Relaxed structures: TiVO4

Biaxial strain was applied to TiVO4 in the (110) plane. Positive strain is tensile. The atoms and the rest of the lattice relaxed, so that the only stress is the imposed one.

TiVO4 (I-4m2), -2% biaxial strain in the (110) plane, spin-polarized, relaxed in PBEsol (Quantum ESPRESSO):
{"group": "F222", "cell": {"a": 5.188, "b": 5.403, "c": 9.175}, "sites": [["O", "8g", 0, 0, 0.2828], ["O", "8h", 0.25, 0.25, 0.0415], ["Ti", "4b", 0, 0, 0.5], ["V", "4c", 0.25, 0.25, 0.25]]}

TiVO4 (I-4m2), -1% biaxial strain in the (110) plane, spin-polarized, relaxed in PBEsol (Quantum ESPRESSO):
{"group": "F222", "cell": {"a": 5.241, "b": 5.349, "c": 9.269}, "sites": [["O", "8g", 0, 0, 0.2157], ["O", "8h", 0.25, 0.25, 0.5429], ["Ti", "4a", 0, 0, 0], ["V", "4d", 0.25, 0.25, 0.75]]}

TiVO4 (I-4m2), +1% biaxial strain in the (110) plane, spin-polarized, relaxed in PBEsol (Quantum ESPRESSO):
{"group": "F222", "cell": {"a": 5.239, "b": 5.347, "c": 9.456}, "sites": [["O", "8g", 0, 0, 0.2957], ["O", "8h", 0.25, 0.25, 0.0375], ["Ti", "4c", 0.25, 0.25, 0.25], ["V", "4b", 0, 0, 0.5]]}

TiVO4 (I-4m2), +2% biaxial strain in the (110) plane, spin-polarized, relaxed in PBEsol (Quantum ESPRESSO):
{"group": "F222", "cell": {"a": 5.183, "b": 5.4, "c": 9.55}, "sites": [["O", "8g", 0, 0, 0.297], ["O", "8h", 0.25, 0.25, 0.039], ["Ti", "4c", 0.25, 0.25, 0.25], ["V", "4b", 0, 0, 0.5]]}

TiVO4 (I-4m2), +2% biaxial strain in the (110) plane, other dimensions held, spin-polarized, relaxed in PBEsol (Quantum ESPRESSO):
{"group": "F222", "cell": {"a": 5.294, "b": 5.4, "c": 9.55}, "sites": [["O", "8g", 0, 0, 0.2968], ["O", "8h", 0.25, 0.25, 0.0393], ["Ti", "4c", 0.25, 0.25, 0.25], ["V", "4b", 0, 0, 0.5]]}
